Hexagonal BeCuP from first principles

BeCuP was derived from MgCuP (P63mc) by replacing Mg by Be.

VASP relaxed the cell in r2SCAN, with PBE PAW potentials (Be, P, Cu), a 500 eV cutoff, Gaussian smearing of 0.1 eV. That geometry also served for the hybrid HSE06 (VASP). A copy was also relaxed with PBEsol (VASP) and the machine-learned potential SevenNet-l3i5.

Computing times, on virtual CPUs of a shared AMD EPYC server
Method | k-points | One run
r2SCAN (VASP) | 7×7×4 | not given
r2SCAN (GPAW) | 7×7×4 | 84 s on 2 CPUs
PBEsol (VASP) | 7×7×4 | not given
rSCAN (GPAW) | 7×7×4 | 78 s on 2 CPUs
MS1 (VASP) | 7×7×4 | not given
HSE06 (VASP) | 8×8×6 | not given
SevenNet-l3i5 | n/a | under 1 s on 1 CPU
One run is the wall time to compute the 6-atom cell from scratch, at fixed geometry with those k-points, plus any analysis of its bands, orbitals and charges, which differs between methods. HSE06 (VASP) takes its exact exchange from every second k-point along each axis.

The HSE06 k-mesh misses a band edge, which was reached by a step of 0.41 eV along the r2SCAN bands. The formation energy's elemental references include orthorhombic P.

Hexagonal, P63mc (No. 186), with a = 3.665 Å, c = 6.989 Å
Be 2a (0, 0, 0.395)
P 2b (2/3, 1/3, 0.391)
Cu 2b (1/3, 2/3, 0.215)

Property | Method and value
Band gap (eV) | r2SCAN gives 0.03, HSE06 gives 0.44, PBEsol gives 0.00
Formation energy (eV/atom) | r2SCAN gives −0.181, PBEsol gives −0.136, SevenNet-l3i5 gives −0.121
Volume per atom (Å³) | r2SCAN gives 13.55, PBEsol gives 13.19, SevenNet-l3i5 gives 13.73
Bulk modulus (GPa) | PBEsol gives 88, SevenNet-l3i5 gives 86
Shear modulus (GPa) | PBEsol gives 44, SevenNet-l3i5 gives 33
Debye temperature from elasticity (K) | PBEsol gives 447, SevenNet-l3i5 gives 390
Highest TO phonon at Γ (cm⁻¹) | r2SCAN gives 647, PBEsol gives 644, SevenNet-l3i5 gives 631

At 0 K, r2SCAN finds no imaginary vibration at the zone centre.